Crystal record: GaAlBN3 (P-3m1)

The starting structure is that of BN (P6_3/mmc), with 1/3 of the B replaced by Al and 1/3 of the B replaced by Ga in one ordered arrangement.

Method
The geometry is from rVV10 (our DFT code, 420 eV cutoff) under symmetry constraints. Single-point runs followed with the hybrid HSE06 (our DFT code) and r2SCAN+rVV10 (VASP).

Computing times, on virtual CPUs of a shared Intel Xeon (Granite Rapids) server
Method | k-points | One run
rVV10 (our DFT code) | 13×13×2 | 44 s on 1 CPU
r2SCAN+rVV10 (VASP) | 13×13×2 | not given
HSE06 (our DFT code) | 7×7×1 | 4.8 min on 1 CPU
One run is the wall time to compute the 12-atom cell from scratch, at fixed geometry with those k-points, plus any analysis of its bands, orbitals and charges, which differs between methods.

A machine-learned potential finds that this structure, once disturbed, distorts and gains at least 669 meV per atom. The geometry comes from the rVV10 functional, which tends to make lattice constants too large, by up to about 3%.

Structure
The crystal is trigonal (P-3m1). Its primitive cell in POSCAR format:
GaAlBN3
1.0
3.0187 0 0
-1.5093 2.6143 0
0 0 21.1621
B N Al Ga
2 6 2 2
Direct
0 0 0.2468
0 0 0.7532
0.6667 0.3333 0.0838
0.3333 0.6667 0.2468
0.6667 0.3333 0.4124
0.3333 0.6667 0.5876
0.6667 0.3333 0.7532
0.3333 0.6667 0.9162
0 0 0.5876
0 0 0.4124
0 0 0.0844
0 0 0.9156

Properties
Property | Method and value
Band gap (eV) | rVV10 gives 1.42, HSE06 gives 2.68, r2SCAN+rVV10 gives 1.73
Formation energy (eV/atom) | rVV10 gives −0.220
Volume per atom (Å³) | rVV10 gives 13.92
Harmonic-mean electron mass (m_e) | rVV10 gives 0.331
Harmonic-mean hole mass (m_e) | rVV10 gives 0.50

In rVV10 the gap is direct; the valence edge is mainly N p; the conduction edge is mainly B s and N s. Local-orbital LDA in the program SIESTA disagrees on the harmonic-mean electron mass, giving 0.860 m_e.